Computed properties of Cd5HgZn2S8 (P3m1)

Cd5HgZn2S8 was derived from Cd5HgZn2Se8 (P3m1; itself made from CdSe by substitution) by replacing Se by S.

The geometry is from r2SCAN (our DFT code, 500 eV cutoff) under symmetry constraints. Single-point runs followed with the hybrid HSE06 (VASP).

Computing times, on virtual CPUs of a shared AMD EPYC server
Method | k-points | One run
r2SCAN (our DFT code) | 7×7×1 | 90 s on 1 CPU
MS0 (VASP) | 7×7×1 | not given
GLLB-SC (GPAW) | 7×7×1 | not given
HSE06 (VASP) | 4×4×1 | not given
DD-PBE0 (VASP) | 4×4×1 | not given
One run is the wall time to compute the 16-atom cell from scratch, at fixed geometry with those k-points, plus any analysis of its bands, orbitals and charges, which differs between methods. One run of DD-PBE0 (VASP) leaves out the run for its permittivity.

Spin-orbit coupling is left out of the properties listed below, though the crystal holds Hg. The formation energy's elemental references include the S8 molecule. For the thermal conductivity, force constants were fitted to randomly displaced supercells, with k-meshes of their own, for the phonons' Boltzmann equation with three-phonon, four-phonon and isotope scattering. The crystal is perfect, ordered and at its 0 K volume, and conduction and scattering by electrons are left out. With r2SCAN or PBEsol, half of about 90 measured crystals came within a fifth and nine in ten within a factor of 2, not counting the softest and most anharmonic, for which no value is given. Heat that tunnels between modes is added, by Wigner's formula. A random alloy can conduct several times less than an ordered one, and tens of times less if its masses differ widely. A learned potential lacks long-range dipole forces, and is typically 10 to 25% from DFT.

The crystal is trigonal (P3m1). Its primitive cell in fractional coordinates:
a, b, c = 4.065, 4.065, 26.822 Å; α, β, γ = 90°, 90°, 120°
Zn 0 0 0.118
Zn 0.6667 0.3333 0.0063
S 0 0 0.205
S 0.6667 0.3333 0.0935
S 0 0 0.465
S 0.6667 0.3333 0.3337
S 0 0 0.7228
S 0.6667 0.3333 0.5938
S 0 0 0.9813
S 0.6667 0.3333 0.8517
Cd 0.6667 0.3333 0.2391
Cd 0.6667 0.3333 0.4992
Cd 0 0 0.6283
Cd 0.6667 0.3333 0.7573
Cd 0 0 0.8864
Hg 0 0 0.3703

Property | r2SCAN | HSE06
Band gap (eV) | 1.12 | 1.73
Formation energy (eV/atom) | −0.767 | n/a
Volume per atom (Å³) | 23.98 | n/a
Mean lattice thermal conductivity at 300 K (W/(m K)) | 2.57 | n/a

In r2SCAN the gap is direct; the valence edge is mainly S p; the conduction edge is mainly Cd s and S s. Local-orbital PBEsol+D3(BJ) in the program GPAW disagrees on the band gap, giving 0.60 eV. PBEsol in our DFT code disagrees on the band gap, giving 0.67 eV.

At 0 K, r2SCAN finds no imaginary vibration at the zone centre, though PBEsol in our DFT code finds a vibration that is very soft or unstable.